Relaxed structures: CaLa2Ag6

Films of CaLa2Ag6 with (10-10) faces were cut to different thicknesses. Each has the bulk's composition, and bare surfaces. Indices refer to the conventional cell of the ordered crystal (P6/mmm). On the hexagonal axes of the simpler crystal in which Ca and La aren't told apart, (10-10) is of the type {11-20}. The in-plane lattice was held at the bulk's, and all atoms relaxed.

The (10-10) surface of CaLa2Ag6 (P6/mmm), 7.1 Å film, relaxed in r2SCAN:
9
Lattice="8.2844 0 0 0 3.6828 0 0 0 17.7524" pbc="T T F"
Ag 2.76 1.841 6.431
Ag 5.524 1.841 6.431
La 0 0 6.744
Ca 4.142 0 8.876
Ag 1.466 1.841 8.876
Ag 6.819 1.841 8.876
La 0 0 11.008
Ag 2.76 1.841 11.322
Ag 5.524 1.841 11.322

The (10-10) surface of CaLa2Ag6 (P6/mmm), 7.1 Å film, relaxed in PBEsol:
9
Lattice="8.2315 0 0 0 3.5513 0 0 0 17.7524" pbc="T T F"
Ag 2.747 1.776 6.464
Ag 5.485 1.776 6.464
La 0 0 6.72
Ca 4.116 0 8.876
Ag 1.433 1.776 8.876
Ag 6.798 1.776 8.876
La 0 0 11.033
Ag 2.747 1.776 11.288
Ag 5.485 1.776 11.288

The (10-10) surface of CaLa2Ag6 (P6/mmm), 14.3 Å film, relaxed in r2SCAN:
18
Lattice="8.2844 0 0 0 3.6828 0 0 0 24.8809" pbc="T T F"
Ag 2.762 1.841 6.424
Ag 5.523 1.841 6.424
La 0 0 6.666
Ca 4.142 0 8.81
Ag 1.418 1.841 8.845
Ag 6.866 1.841 8.845
La 0 0 11.228
Ag 2.771 1.841 11.234
Ag 5.513 1.841 11.234
Ag 1.371 1.841 13.647
Ag 6.913 1.841 13.647
La 4.142 0 13.653
Ag 2.724 1.841 16.036
Ag 5.56 1.841 16.036
Ca 0 0 16.071
La 4.142 0 18.214
Ag 1.38 1.841 18.457
Ag 6.904 1.841 18.457

The (10-10) surface of CaLa2Ag6 (P6/mmm), 14.3 Å film, relaxed in PBEsol:
18
Lattice="8.2315 0 0 0 3.5513 0 0 0 24.8809" pbc="T T F"
Ag 2.747 1.776 6.464
Ag 5.484 1.776 6.464
La 0 0 6.686
Ca 4.116 0 8.828
Ag 1.403 1.776 8.866
Ag 6.828 1.776 8.866
La 0 0 11.241
Ag 2.752 1.776 11.24
Ag 5.479 1.776 11.24
La 4.116 0 13.64
Ag 1.364 1.776 13.641
Ag 6.868 1.776 13.641
Ag 2.712 1.776 16.014
Ag 5.519 1.776 16.014
Ca 0 0 16.053
La 4.116 0 18.195
Ag 1.368 1.776 18.417
Ag 6.863 1.776 18.417

The (10-10) surface of CaLa2Ag6 (P6/mmm), 21.4 Å film, relaxed in r2SCAN:
27
Lattice="8.2844 0 0 0 3.6828 0 0 0 32.0095" pbc="T T F"
Ag 2.762 1.841 6.403
Ag 5.522 1.841 6.403
La 0 0 6.652
Ca 4.142 0 8.789
Ag 1.413 1.841 8.82
Ag 6.872 1.841 8.82
La 0 0 11.217
Ag 2.772 1.841 11.192
Ag 5.513 1.841 11.192
La 4.142 0 13.594
Ag 1.379 1.841 13.616
Ag 6.906 1.841 13.616
Ca 0 0 16.005
Ag 2.745 1.841 16.005
Ag 5.539 1.841 16.005
La 4.142 0 18.415
Ag 1.379 1.841 18.393
Ag 6.906 1.841 18.393
La 0 0 20.793
Ag 2.772 1.841 20.817
Ag 5.513 1.841 20.817
Ca 4.142 0 23.221
Ag 1.413 1.841 23.189
Ag 6.872 1.841 23.189
La 0 0 25.358
Ag 2.762 1.841 25.606
Ag 5.522 1.841 25.606

The (10-10) surface of CaLa2Ag6 (P6/mmm), 21.4 Å film, relaxed in PBEsol:
27
Lattice="8.2315 0 0 0 3.5513 0 0 0 32.0095" pbc="T T F"
Ag 2.747 1.776 6.467
Ag 5.485 1.776 6.467
La 0 0 6.697
Ca 4.116 0 8.829
Ag 1.4 1.776 8.868
Ag 6.832 1.776 8.868
La 0 0 11.25
Ag 2.753 1.776 11.227
Ag 5.478 1.776 11.227
La 4.116 0 13.614
Ag 1.37 1.776 13.632
Ag 6.861 1.776 13.632
Ca 0 0 16.005
Ag 2.729 1.776 16.005
Ag 5.502 1.776 16.005
La 4.116 0 18.395
Ag 1.37 1.776 18.377
Ag 6.861 1.776 18.377
La 0 0 20.76
Ag 2.753 1.776 20.782
Ag 5.478 1.776 20.782
Ag 1.4 1.776 23.141
Ag 6.832 1.776 23.141
Ca 4.116 0 23.181
La 0 0 25.313
Ag 2.747 1.776 25.542
Ag 5.485 1.776 25.542
